Computed properties of HfTa3CrC5 (Imm2)

HfTa3CrC5 was modelled from HfTa3VC5 (Imm2; itself made from TaC by substitution) by replacing V by Cr.

Method
We optimised the atoms and lattice with plane-wave PBE in VASP, keeping the symmetry. For comparison we relaxed it with the machine-learned potential PET-OMat-S.

Computing times, on virtual CPUs of a shared server
Method | k-points | One run
PBE (VASP) | 11×11×11 | 7.3 min on 16 CPUs
PET-OMat-S | n/a | under 1 s on 1 CPU
One run is the wall time to compute the 10-atom cell from scratch, at fixed geometry with those k-points, plus any analysis of its bands, orbitals and charges, which differs between methods.

The density of states is a broadened average over interpolated bands, and can be 20% or more from the value at the Fermi level itself. The formation energy's elemental references include diamond-cubic C. The spins were started parallel, and another order may lie lower.

Structure
Orthorhombic, Imm2 (No. 44), with a = 3.167 Å, b = 4.470 Å, c = 15.677 Å
C 2b (1/2, 0, 0.3001), 2b (1/2, 0, 0.1026), 2b (0, 1/2, 0.3931), 2b (0, 1/2, 0.2040), 2b (0, 1/2, 0.0003)
Cr 2a (0, 0, 0.7986)
Hf 2a (0, 0, 0.9977)
Ta 2a (0, 0, 0.6033), 2a (0, 0, 0.3962), 2a (0, 0, 0.2040)

Properties
Formation energy (eV/atom): PBE gives −0.560, PET-OMat-S gives −0.540
Spin moment per atom (μB): PBE gives 0.22
Volume per atom (Å³): PBE gives 11.10, PET-OMat-S gives 11.10
Bulk modulus (GPa): PET-OMat-S gives 275
Density of states at E_F (states/eV per atom): PBE gives 0.29

It has no band gap in PBE, and the states at the Fermi level are mainly Ta d and Cr d.

Stability
At 0 K, PET-OMat-S finds no imaginary vibration in a supercell of 80 atoms.